Relaxed structures: Sc4InN5

In Sc4InN5, every In atom was replaced by Al or Y. Each began in the structure of Sc4InN5, and the atoms and the lattice relaxed within its symmetry.

Sc4InN5 (I4/m), relaxed in r2SCAN (VASP):
{"group": "I4/m", "cell": {"a": 7.187, "c": 4.536}, "sites": [["In", "2a", 0, 0, 0], ["N", "2b", 0, 0, 0.5], ["N", "8h", 0.1057, 0.3086, 0], ["Sc", "8h", 0.1002, 0.3002, 0.5]]}

Sc4InN5 (I4/m), relaxed in GAM (VASP):
{"group": "I4/m", "cell": {"a": 7.252, "c": 4.569}, "sites": [["In", "2a", 0, 0, 0], ["N", "2b", 0, 0, 0.5], ["N", "8h", 0.1067, 0.3099, 0], ["Sc", "8h", 0.0998, 0.3004, 0.5]]}

Sc4AlN5 (I4/m), relaxed in r2SCAN (VASP):
{"group": "I4/m", "cell": {"a": 6.988, "c": 4.461}, "sites": [["Al", "2a", 0, 0, 0], ["N", "2b", 0, 0, 0.5], ["N", "8h", 0.0958, 0.2892, 0], ["Sc", "8h", 0.0995, 0.2978, 0.5]]}

Sc4YN5 (I4/m), relaxed in r2SCAN (VASP):
{"group": "I4/m", "cell": {"a": 7.258, "c": 4.609}, "sites": [["N", "2b", 0, 0, 0.5], ["N", "8h", 0.1034, 0.3088, 0], ["Sc", "8h", 0.0986, 0.3025, 0.5], ["Y", "2a", 0, 0, 0]]}

Sc4YN5 (I4/m), relaxed in GAM (VASP):
{"group": "I4/m", "cell": {"a": 7.303, "c": 4.639}, "sites": [["N", "2b", 0, 0, 0.5], ["N", "8h", 0.1029, 0.3089, 0], ["Sc", "8h", 0.0978, 0.3028, 0.5], ["Y", "2a", 0, 0, 0]]}
